Relaxed structures: TaNbCo6

One point defect at a time was put into TaNbCo6: Co vacancy (next to 8 Co and 4 Nb); Nb vacancy. The perfect cell has 32 atoms. Its lattice was held, and the atoms relaxed.

A neutral Nb vacancy in TaNbCo6 (P4/mmm), 32-atom cell, spin-polarized, relaxed in PBE (VASP):
{"group": "I4/mmm", "cell": {"a": 7.263, "c": 14.525}, "sites": [["Co", "8f", 0.25, 0.25, 0.25], ["Co", "8h", 0.239, 0.239, 0], ["Co", "16n", 0, 0.2399, 0.1209], ["Co", "16n", 0, 0.2508, 0.3762], ["Nb", "2b", 0, 0, 0.5], ["Nb", "4c", 0, 0.5, 0], ["Ta", "4d", 0, 0.5, 0.25], ["Ta", "4e", 0, 0, 0.2526]]}
